Relaxed structures: Ti

In pure Ti, one Ti atom in 36 (11-fold site) was replaced by V or Ta. All runs used one cell of 36 atoms, in which the atoms and the lattice relaxed.

V substituting for Ti (11-fold site) in Ti (P6/mmm), 1 in 36, relaxed in LDA:
{"group": "P-6m2", "cell": {"a": 8.895, "c": 8.278}, "sites": [["Ti", "1d", "1/3", "2/3", 0.5], ["Ti", "1e", "2/3", "1/3", 0], ["Ti", "2g", 0, 0, 0.3285], ["Ti", "2h", "1/3", "2/3", 0.166], ["Ti", "2i", "2/3", "1/3", 0.3335], ["Ti", "3j", 0.164, 0.328, 0], ["Ti", "3j", 0.5002, 0.0004, 0], ["Ti", "3k", 0.3317, 0.1659, 0.5], ["Ti", "6n", 0.1671, 0.3342, 0.3332], ["Ti", "6n", 0.3319, 0.1659, 0.166], ["Ti", "6n", 0.5003, 0.0006, 0.3331], ["V", "1a", 0, 0, 0]]}

Ta substituting for Ti (11-fold site) in Ti (P6/mmm), 1 in 36, relaxed in LDA:
{"group": "P-6m2", "cell": {"a": 8.924, "c": 8.296}, "sites": [["Ta", "1f", "2/3", "1/3", 0.5], ["Ti", "1b", 0, 0, 0.5], ["Ti", "1c", "1/3", "2/3", 0], ["Ti", "2g", 0, 0, 0.1666], ["Ti", "2h", "1/3", "2/3", 0.3326], ["Ti", "2i", "2/3", "1/3", 0.1659], ["Ti", "3j", 0.333, 0.1665, 0], ["Ti", "3k", 0.0044, 0.5022, 0.5], ["Ti", "3k", 0.1656, 0.3312, 0.5], ["Ti", "6n", 0.1667, 0.3335, 0.1667], ["Ti", "6n", 0.3322, 0.1661, 0.3332], ["Ti", "6n", 0.5001, 0.0001, 0.1666]]}
